Computed properties of CdHgZn2S4 (I-42m)

This crystal was built from MgHgZn2S4 (I-42m) by replacing Mg by Cd.

Structure relaxed by HSE06 in the program VASP. Also run on that structure: GLLB-SC (GPAW). Relaxed separately: r2SCAN (VASP) and the machine-learned potential MACE-MPA-0.

Computing times, on virtual CPUs of a shared Intel Xeon server
Method | k-points | One run
HSE06 (VASP) | 3×3×3 | not given
r2SCAN (VASP) | 7×7×7 | not given
GLLB-SC (GPAW) | 7×7×7 | 2.9 min on 2 CPUs
HLE17 (VASP) | 7×7×7 | not given
DSH (VASP) | 4×4×4 | not given
MACE-MPA-0 | n/a | under 1 s on 1 CPU
One run is the wall time to compute the 8-atom cell from scratch, at fixed geometry with those k-points, plus any analysis of its bands, orbitals and charges, which differs between methods. One run of DSH (VASP) leaves out the run for its permittivity. Semilocal runs correct the energies, forces and stresses of HSE06 (VASP) for a coarse k-mesh, and a single run's time leaves them out.

Spin-orbit coupling is left out of the properties listed below, though the crystal holds Hg. The formation energy's elemental references include the S8 molecule. The HSE06 k-mesh is coarse, which can put its gap about 0.05 eV off.

data_CdHgZn2S4
_symmetry_space_group_name_H-M 'I-42m'
_symmetry_Int_Tables_number 121
_cell_length_a 5.631
_cell_length_b 5.631
_cell_length_c 11.457
_cell_angle_alpha 90
_cell_angle_beta 90
_cell_angle_gamma 90
loop_
_atom_site_label
_atom_site_fract_x
_atom_site_fract_y
_atom_site_fract_z
Cd1 0 0 0
S1 0.2513 0.2513 0.3621
Zn1 0 0.5 0.25
Hg1 0 0 0.5

Zn has 4 S at 2.37 Å; Cd has 4 S at 2.53 Å; Hg has 4 S at 2.55 Å.

Property | HSE06 | r2SCAN | MACE-MPA-0 | GLLB-SC
Band gap (eV) | 2.03 | 1.40 | n/a | 2.02
Formation energy (eV/atom) | −0.694 | −0.721 | −0.586 | n/a
Volume per atom (Å³) | 22.71 | 22.46 | 23.22 | n/a
Bulk modulus (GPa) | n/a | n/a | 59 | n/a
Harmonic-mean electron mass (m_e) | n/a | 0.148 | n/a | 0.153
Harmonic-mean hole mass (m_e) | n/a | 0.32 | n/a | 0.35

In HSE06 the gap is direct; the valence edge is mainly S p; the conduction edge is mainly S s and Zn s. WC in the program GPAW disagrees on the band gap, giving 0.84 eV.

At 0 K, MACE-MPA-0 finds no imaginary vibration in a supercell of 64 atoms.